Relaxed structures: ZrO2

Biaxial strain was applied to ZrO2 in the (001) plane. Positive strain is tensile. The atoms and the rest of the lattice relaxed, so that the only stress is the imposed one.

ZrO2 (P21/c), -1.5% biaxial strain in the (001) plane, relaxed in PBE (VASP):
{"group": "P2_1/c", "cell": {"a": 5.113, "b": 5.167, "c": 5.448, "beta": 99.02}, "sites": [["O", "4e", 0.0617, 0.183, 0.8591], ["O", "4e", 0.4486, 0.7441, 0.9732], ["Zr", "4e", 0.2761, 0.0426, 0.211]]}

ZrO2 (P21/c), -0.75% biaxial strain in the (001) plane, relaxed in PBE (VASP):
{"group": "P2_1/c", "cell": {"a": 5.152, "b": 5.206, "c": 5.413, "beta": 99.33}, "sites": [["O", "4e", 0.0638, 0.1777, 0.854], ["O", "4e", 0.4496, 0.7436, 0.9747], ["Zr", "4e", 0.276, 0.0431, 0.2105]]}

ZrO2 (P21/c), +0.75% biaxial strain in the (001) plane, relaxed in PBE (VASP):
{"group": "P2_1/c", "cell": {"a": 5.23, "b": 5.285, "c": 5.348, "beta": 99.99}, "sites": [["O", "4e", 0.0662, 0.1697, 0.8462], ["O", "4e", 0.4524, 0.7429, 0.9765], ["Zr", "4e", 0.2755, 0.0441, 0.2097]]}

ZrO2 (P21/c), +1.5% biaxial strain in the (001) plane, relaxed in PBE (VASP):
{"group": "P2_1/c", "cell": {"a": 5.269, "b": 5.324, "c": 5.32, "beta": 100.35}, "sites": [["O", "4e", 0.0666, 0.1671, 0.8434], ["O", "4e", 0.454, 0.7427, 0.9769], ["Zr", "4e", 0.2751, 0.0447, 0.2094]]}

ZrO2 (P21/c), +1.5% biaxial strain in the (001) plane, other dimensions held, relaxed in PBE (VASP):
{"group": "P2_1/c", "cell": {"a": 5.269, "b": 5.324, "c": 5.382, "beta": 99.8}, "sites": [["O", "4e", 0.0645, 0.1731, 0.8502], ["O", "4e", 0.4553, 0.7427, 0.973], ["Zr", "4e", 0.2745, 0.0455, 0.2105]]}
